Relaxed structures: Sn3Cl8

In Sn3Cl8, a fraction x of the Sn atoms was replaced by Ge. Every composition used one cell of 22 atoms with 6 of these sites, and the atoms and the lattice relaxed.

Sn2GeCl8 (P21/c), relaxed in rVV10:
{"group": "P2_1/c", "cell": {"a": 6.802, "b": 6.395, "c": 14.23, "beta": 111.07}, "sites": [["Cl", "4e", 0.0863, 0.5705, 0.677], ["Cl", "4e", 0.1724, 0.6923, 0.9845], ["Cl", "4e", 0.3127, 0.1826, 0.0256], ["Cl", "4e", 0.343, 0.0495, 0.7562], ["Ge", "2a", 0, 0, 0], ["Sn", "4e", 0.4166, 0.0744, 0.3431]]}

Sn3Ge3Cl16 (P1), relaxed in rVV10:
22
Lattice="6.843 -0.0172 -0.4477 -0.0161 6.3714 -0.0024 -7.911 0.0156 13.6467" pbc="T T T"
Cl 4.87 5.19 -0.01
Cl 1.252 4.425 0.12
Ge 3.738 2.782 2.026
Cl 0.44 0.439 2.328
Cl 3.763 0.462 2.89
Cl -0.957 3.495 3.405
Cl 2.497 3.651 3.887
Sn -0.893 5.96 4.506
Cl 1.665 1.211 6.14
Cl -1.956 2.017 6.379
Cl 0.946 4.317 6.725
Ge -3.913 3.144 6.954
Cl -2.698 5.119 6.973
Sn -0.157 0.421 8.631
Cl -3.563 2.676 9.177
Cl -0.213 2.847 9.73
Cl -4.86 6.003 10.317
Cl -1.53 5.896 10.825
Sn -4.953 3.626 11.6
Cl -2.319 1.978 13.018
Ge -1.108 0.051 13.144
Cl -5.925 1.178 13.222

Ge3Cl8 (P21/c), relaxed in r2SCAN+rVV10:
{"group": "P2_1/c", "cell": {"a": 6.932, "b": 6.271, "c": 13.124, "beta": 110.66}, "sites": [["Cl", "4e", 0.1067, 0.551, 0.6994], ["Cl", "4e", 0.1642, 0.6999, 0.986], ["Cl", "4e", 0.2851, 0.1886, 0.0104], ["Cl", "4e", 0.3756, 0.0712, 0.766], ["Ge", "2a", 0, 0, 0], ["Ge", "4e", 0.4229, 0.0595, 0.3361]]}

Ge3Cl8 (P21/c), relaxed in rVV10:
{"group": "P2_1/c", "cell": {"a": 6.901, "b": 6.303, "c": 13.328, "beta": 110.79}, "sites": [["Cl", "4e", 0.1038, 0.5594, 0.6973], ["Cl", "4e", 0.168, 0.6944, 0.9841], ["Cl", "4e", 0.2971, 0.1915, 0.0131], ["Cl", "4e", 0.3635, 0.0628, 0.764], ["Ge", "2a", 0, 0, 0], ["Ge", "4e", 0.4273, 0.0661, 0.3379]]}
